Relaxed structures: Ca2Mg3Au2Ga

One point defect at a time was put into Ca2Mg3Au2Ga: Mg vacancy (next to 3 Au, 5 Ca and 4 Mg); Au vacancy (next to 3 Ca, 1 Ga and 5 Mg). The perfect cell has 48 atoms. Its lattice was held, and the atoms relaxed.

Ca2Mg3Au2Ga (Cm), relaxed in PBEsol:
{"group": "Cm", "cell": {"a": 10.364, "b": 4.356, "c": 7.882, "beta": 91.51}, "sites": [["Au", "2a", 0.1643, 0, 0.4845], ["Au", "2a", 0.2143, 0.5, 0.0019], ["Ca", "2a", 0.3736, 0.5, 0.4742], ["Ca", "2a", 0.4994, 0.5, 0.0018], ["Ga", "2a", 0.2931, 0, 0.1863], ["Mg", "2a", 0.0833, 0.5, 0.2961], ["Mg", "2a", 0.0892, 0.5, 0.6874], ["Mg", "2a", 0.2856, 0, 0.8029]]}

A neutral Mg vacancy (next to 3 Au, 5 Ca and 4 Mg) in Ca2Mg3Au2Ga (Cm), 48-atom cell, relaxed in r2SCAN:
47
Lattice="10.45 0 0.0078 5.0402 6.5715 7.9305 5.0402 -6.5715 7.9305" pbc="T T T"
Au 7.457 0 0.008
Ca 10.438 0 0.023
Ga 3.028 0 1.473
Mg 6.108 0 2.389
Ca 3.866 -2.167 3.815
Au 6.884 -2.25 3.771
Ca 9.032 0 3.772
Ca 3.866 2.167 3.815
Au 6.884 2.25 3.771
Au 12.091 0 3.856
Mg 6.054 -4.381 5.434
Mg 11.258 -2.19 5.448
Mg 11.258 2.19 5.448
Mg 6.054 4.381 5.434
Mg 7.916 -2.058 6.323
Mg 7.916 2.058 6.323
Mg 13.264 -4.377 6.381
Mg 13.144 0 6.409
Mg 13.264 4.377 6.381
Au 7.259 -4.35 7.902
Au 12.501 -2.197 7.932
Ca 15.481 -2.15 7.943
Ca 15.481 2.15 7.943
Au 12.501 2.197 7.932
Au 7.259 4.35 7.902
Ca 10.227 -4.368 7.967
Ca 10.233 0 7.951
Ca 10.227 4.368 7.967
Au 7.326 0 8.074
Ga 13.328 -4.382 9.371
Ga 8.051 -2.225 9.435
Ga 13.31 0 9.409
Ga 8.051 2.225 9.435
Ga 13.328 4.382 9.371
Mg 16.372 -4.381 10.281
Mg 11.114 -2.156 10.265
Mg 16.311 0 10.339
Mg 11.114 2.156 10.265
Mg 16.372 4.381 10.281
Ca 14.097 -2.2 11.715
Ca 8.869 0 11.71
Ca 14.097 2.2 11.715
Au 17.124 -2.199 11.798
Au 11.903 0 11.777
Au 17.124 2.199 11.798
Mg 16.313 0 13.403
Mg 13.07 0 14.318

A neutral Mg vacancy (next to 3 Au, 5 Ca and 4 Mg) in Ca2Mg3Au2Ga (Cm), 48-atom cell, relaxed in PBEsol:
47
Lattice="10.364 0 -0.0122 4.9836 6.5337 7.8735 4.9836 -6.5337 7.8735" pbc="T T T"
Au 7.402 0 0.021
Ca 10.369 0 0.003
Ga 3.007 0 1.461
Mg 5.997 0 2.381
Au 6.817 -2.236 3.74
Ca 8.932 0 3.718
Au 6.817 2.236 3.74
Ca 3.807 -2.155 3.775
Au 11.975 0 3.8
Ca 3.807 2.155 3.775
Mg 5.975 -4.361 5.395
Mg 11.134 -2.179 5.4
Mg 11.134 2.179 5.4
Mg 5.975 4.361 5.395
Mg 13.171 -4.355 6.313
Mg 7.877 -2.048 6.269
Mg 13.069 0 6.328
Mg 7.877 2.048 6.269
Mg 13.171 4.355 6.313
Au 7.197 -4.329 7.857
Ca 10.149 -4.346 7.898
Au 12.4 -2.184 7.877
Ca 5.001 -2.128 7.857
Ca 10.165 0 7.875
Ca 5.001 2.128 7.857
Au 12.4 2.184 7.877
Au 7.197 4.329 7.857
Ca 10.149 4.346 7.898
Au 7.269 0 8.03
Ga 13.211 -4.354 9.299
Ga 13.191 0 9.33
Ga 13.211 4.354 9.299
Ga 7.985 -2.218 9.366
Ga 7.985 2.218 9.366
Mg 16.168 -4.349 10.185
Mg 10.956 -2.148 10.182
Mg 16.114 0 10.242
Mg 10.956 2.148 10.182
Mg 16.168 4.349 10.185
Ca 13.943 -2.186 11.606
Ca 8.758 0 11.607
Ca 13.943 2.186 11.606
Au 16.962 -2.185 11.691
Au 11.783 0 11.675
Au 16.962 2.185 11.691
Mg 16.136 0 13.299
Mg 12.965 0 14.198

A neutral Au vacancy (next to 3 Ca, 1 Ga and 5 Mg) in Ca2Mg3Au2Ga (Cm), 48-atom cell, relaxed in r2SCAN:
47
Lattice="10.45 0 0.0078 5.0402 6.5715 7.9305 5.0402 -6.5715 7.9305" pbc="T T T"
Ga 2.987 0 1.418
Mg 6.106 0 2.349
Au 6.849 -2.175 3.845
Ca 3.828 -2.125 3.773
Ca 9.066 0 3.799
Ca 3.828 2.125 3.773
Au 6.849 2.175 3.845
Mg 6.046 -4.364 5.432
Mg 6.046 4.364 5.432
Mg 11.238 -2.213 5.494
Mg 6.021 0 5.46
Mg 11.238 2.213 5.494
Mg 13.249 -4.37 6.358
Mg 8.026 -2.178 6.376
Mg 8.026 2.178 6.376
Mg 13.249 4.37 6.358
Mg 13.286 0 6.469
Au 7.261 -4.379 7.91
Au 12.493 -2.201 7.948
Au 7.266 0 7.948
Au 12.493 2.201 7.948
Au 7.261 4.379 7.91
Ca 10.23 -4.391 7.966
Ca 15.472 -2.208 7.985
Ca 10.244 0 7.977
Ca 15.472 2.208 7.985
Ca 10.23 4.391 7.966
Ga 13.284 -4.407 9.405
Ga 8.065 -2.191 9.416
Ga 13.3 0 9.449
Ga 8.065 2.191 9.416
Ga 13.284 4.407 9.405
Mg 16.376 -4.491 10.284
Mg 11.118 -2.199 10.292
Mg 16.363 0 10.311
Mg 11.118 2.199 10.292
Mg 16.376 4.491 10.284
Ca 14.112 -2.23 11.69
Ca 8.862 0 11.713
Ca 14.112 2.23 11.69
Au 17.117 -2.263 11.757
Au 11.896 0 11.779
Au 17.117 2.263 11.757
Mg 16.32 0 13.351
Mg 13.088 0 14.274
Ca 10.04 0 15.799
Au 17.514 0 15.83

A neutral Au vacancy (next to 3 Ca, 1 Ga and 5 Mg) in Ca2Mg3Au2Ga (Cm), 48-atom cell, relaxed in PBEsol:
47
Lattice="10.364 0 -0.0122 4.9836 6.5337 7.8735 4.9836 -6.5337 7.8735" pbc="T T T"
Ga 2.983 0 1.413
Mg 5.998 0 2.319
Ca 3.775 -2.113 3.733
Ca 3.775 2.113 3.733
Au 6.784 -2.162 3.805
Ca 8.956 0 3.753
Au 6.784 2.162 3.805
Mg 5.968 -4.339 5.395
Mg 11.12 -2.196 5.439
Mg 5.942 0 5.424
Mg 11.12 2.196 5.439
Mg 5.968 4.339 5.395
Mg 13.159 -4.343 6.287
Mg 7.976 -2.165 6.318
Mg 7.976 2.165 6.318
Mg 13.159 4.343 6.287
Mg 13.191 0 6.384
Au 7.201 -4.356 7.87
Ca 10.156 -4.363 7.889
Au 12.389 -2.186 7.893
Ca 15.35 -2.199 7.911
Au 7.204 0 7.904
Ca 10.167 0 7.909
Au 12.389 2.186 7.893
Ca 15.35 2.199 7.911
Au 7.201 4.356 7.87
Ca 10.156 4.363 7.889
Ga 13.17 -4.386 9.328
Ga 7.997 -2.182 9.347
Ga 7.997 2.182 9.347
Ga 13.17 4.386 9.328
Ga 13.182 0 9.367
Mg 16.18 -4.48 10.2
Mg 10.96 -2.189 10.209
Mg 16.162 0 10.217
Mg 10.96 2.189 10.209
Mg 16.18 4.48 10.2
Ca 13.957 -2.218 11.58
Au 16.953 -2.248 11.648
Ca 8.75 0 11.614
Ca 13.957 2.218 11.58
Au 16.953 2.248 11.648
Au 11.775 0 11.681
Mg 16.142 0 13.243
Mg 12.983 0 14.158
Ca 9.95 0 15.674
Au 17.353 0 15.717
